Relaxed structures: Ti2Se3

One point defect at a time was put into Ti2Se3: Ti vacancy (site 2 of 3); H interstitial. The perfect cell has 30 atoms. Its lattice was held, and the atoms relaxed.

Ti2Se3 (R-3), relaxed in PBEsol (Quantum ESPRESSO):
{"group": "R-3", "cell": {"a": 6.118, "c": 17.863}, "sites": [["Se", "18f", 0.0008, 0.6577, 0.9203], ["Ti", "3a", 0, 0, 0], ["Ti", "3b", 0, 0, 0.5], ["Ti", "6c", 0, 0, 0.1632]]}

A neutral Ti vacancy (site 2 of 3) in Ti2Se3 (R-3), 30-atom cell, relaxed in r2SCAN (VASP):
{"group": "P-3", "cell": {"a": 6.263, "c": 17.984}, "sites": [["Se", "6g", 0.001, 0.3394, 0.9188], ["Se", "6g", 0.0031, 0.6651, 0.4169], ["Se", "6g", 0.0039, 0.6702, 0.7492], ["Ti", "1a", 0, 0, 0], ["Ti", "2c", 0, 0, 0.1632], ["Ti", "2d", "1/3", "2/3", 0.1694], ["Ti", "2d", "1/3", "2/3", 0.3399], ["Ti", "2d", "1/3", "2/3", 0.5001], ["Ti", "2d", "1/3", "2/3", 0.8328]]}

A neutral Ti vacancy (site 2 of 3) in Ti2Se3 (R-3), 30-atom cell, relaxed in PBEsol (Quantum ESPRESSO):
{"group": "P-3", "cell": {"a": 6.118, "c": 17.863}, "sites": [["Se", "6g", 0.0003, 0.6577, 0.0799], ["Se", "6g", 0.0021, 0.3306, 0.5839], ["Se", "6g", 0.0077, 0.6749, 0.7465], ["Ti", "1a", 0, 0, 0], ["Ti", "2c", 0, 0, 0.1637], ["Ti", "2d", "1/3", "2/3", 0.1705], ["Ti", "2d", "1/3", "2/3", 0.3395], ["Ti", "2d", "1/3", "2/3", 0.4986], ["Ti", "2d", "1/3", "2/3", 0.8325]]}

A neutral H interstitial in Ti2Se3 (R-3), 30-atom cell, relaxed in r2SCAN (VASP):
31
Lattice="-6.2635 0 0 3.1317 -5.4243 0 0 0 17.9836" pbc="T T T"
Ti 3.027 -5.402 0.013
Se -1.095 -5.412 1.473
Se 1.992 -3.559 1.458
Se -1.139 -1.823 1.481
Ti 3.054 -5.405 2.934
Ti -3.211 -1.787 2.993
Ti -0.069 -3.598 3.057
Se -2.192 -3.591 4.521
Se 0.994 -1.756 4.521
Se -2.145 -0.013 4.521
Ti -0.06 -3.588 5.978
Se -1.108 -5.421 7.433
Se -4.186 -3.586 7.426
Se -1.103 -1.74 7.43
Ti -0.038 -3.574 8.898
Ti 3.092 -5.382 8.96
Ti -3.178 -1.784 9.014
Se 1.021 -5.367 10.475
Se -2.1 -3.608 10.478
Se 0.97 -1.758 10.484
Ti -3.157 -1.761 11.957
Se 2.007 -3.711 13.16
Se -1.121 -1.863 13.525
Se -4.233 -0.042 13.534
Ti 2.887 -5.273 15.002
Ti 0.202 -3.7 15.009
Ti -3.336 -2.079 14.951
H 1.974 -3.663 15.48
Se -2.047 -3.656 16.506
Se 0.898 -1.77 16.505
Se -2.259 -0.158 16.572

A neutral H interstitial in Ti2Se3 (R-3), 30-atom cell, relaxed in PBEsol (Quantum ESPRESSO):
31
Lattice="-6.1179 0 0 3.059 -5.2983 0 0 0 17.863" pbc="T T T"
Ti 2.957 -5.274 0.011
Se -1.046 -5.281 1.43
Se 1.925 -3.457 1.417
Se -1.116 -1.803 1.437
Ti 2.981 -5.273 2.916
Ti -0.072 -3.518 3.038
Ti -3.137 -1.746 2.974
Se -2.169 -3.515 4.527
Se 0.975 -1.692 4.524
Se -2.078 -0.031 4.526
Ti -0.062 -3.508 5.94
Se -4.068 -3.503 7.346
Se -1.103 -1.687 7.351
Se -4.152 -0.028 7.352
Ti -0.042 -3.497 8.84
Ti 3.017 -5.265 8.902
Ti -3.112 -1.753 8.957
Se 0.997 -5.226 10.441
Se -2.039 -3.549 10.448
Se 0.918 -1.732 10.452
Ti -3.089 -1.729 11.884
Se 1.939 -3.653 13.068
Se -1.054 -1.808 13.382
Se -4.161 -0.01 13.392
Ti -3.234 -2.01 14.836
Ti 2.876 -5.171 14.91
Ti 0.141 -3.587 14.888
H 1.945 -3.576 15.376
Se -1.988 -3.529 16.441
Se 0.913 -1.749 16.434
Se -2.217 -0.142 16.461
